Relaxed structures: YCu7O12

In YCu7O12, every Y atom was replaced by Sc or Lu. Each began in the structure of YCu7O12, and the atoms and the lattice relaxed within its symmetry.

YCu7O12 (Im-3), relaxed in r2SCAN (VASP):
{"group": "Im-3", "cell": {"a": 7.236}, "sites": [["Cu", "6b", 0, 0, 0.5], ["Cu", "8c", 0.25, 0.25, 0.25], ["O", "24g", 0, 0.3065, 0.1703], ["Y", "2a", 0, 0, 0]]}

YCu7O12 (Im-3), relaxed in PBEsol (VASP):
{"group": "Im-3", "cell": {"a": 7.224}, "sites": [["Cu", "6b", 0, 0, 0.5], ["Cu", "8c", 0.25, 0.25, 0.25], ["O", "24g", 0, 0.3057, 0.1693], ["Y", "2a", 0, 0, 0]]}

YCu7O12 (Im-3), relaxed in SG4 (VASP):
{"group": "Im-3", "cell": {"a": 7.226}, "sites": [["Cu", "6b", 0, 0, 0.5], ["Cu", "8c", 0.25, 0.25, 0.25], ["O", "24g", 0, 0.3055, 0.1694], ["Y", "2a", 0, 0, 0]]}

ScCu7O12 (Im-3), relaxed in PBEsol (VASP):
{"group": "Im-3", "cell": {"a": 7.179}, "sites": [["Cu", "6b", 0, 0, 0.5], ["Cu", "8c", 0.25, 0.25, 0.25], ["O", "24g", 0, 0.3016, 0.1671], ["Sc", "2a", 0, 0, 0]]}

ScCu7O12 (Im-3), relaxed in SG4 (VASP):
{"group": "Im-3", "cell": {"a": 7.182}, "sites": [["Cu", "6b", 0, 0, 0.5], ["Cu", "8c", 0.25, 0.25, 0.25], ["O", "24g", 0, 0.3014, 0.1672], ["Sc", "2a", 0, 0, 0]]}

LuCu7O12 (Im-3), relaxed in PBEsol (VASP):
{"group": "Im-3", "cell": {"a": 7.212}, "sites": [["Cu", "6b", 0, 0, 0.5], ["Cu", "8c", 0.25, 0.25, 0.25], ["Lu", "2a", 0, 0, 0], ["O", "24g", 0, 0.3043, 0.1685]]}

LuCu7O12 (Im-3), relaxed in SG4 (VASP):
{"group": "Im-3", "cell": {"a": 7.216}, "sites": [["Cu", "6b", 0, 0, 0.5], ["Cu", "8c", 0.25, 0.25, 0.25], ["Lu", "2a", 0, 0, 0], ["O", "24g", 0, 0.3042, 0.1686]]}

ScCu7O12 (Im-3), held on the lattice of YCu7O12, relaxed in r2SCAN (VASP):
{"group": "Im-3", "cell": {"a": 7.236}, "sites": [["Cu", "6b", 0, 0, 0.5], ["Cu", "8c", 0.25, 0.25, 0.25], ["O", "24g", 0, 0.3028, 0.1679], ["Sc", "2a", 0, 0, 0]]}

ScCu7O12 (Im-3), held on the lattice of YCu7O12, relaxed in PBEsol (VASP):
{"group": "Im-3", "cell": {"a": 7.224}, "sites": [["Cu", "6b", 0, 0, 0.5], ["Cu", "8c", 0.25, 0.25, 0.25], ["O", "24g", 0, 0.3017, 0.1666], ["Sc", "2a", 0, 0, 0]]}

ScCu7O12 (Im-3), held on the lattice of YCu7O12, relaxed in SG4 (VASP):
{"group": "Im-3", "cell": {"a": 7.227}, "sites": [["Cu", "6b", 0, 0, 0.5], ["Cu", "8c", 0.25, 0.25, 0.25], ["O", "24g", 0, 0.3016, 0.1667], ["Sc", "2a", 0, 0, 0]]}
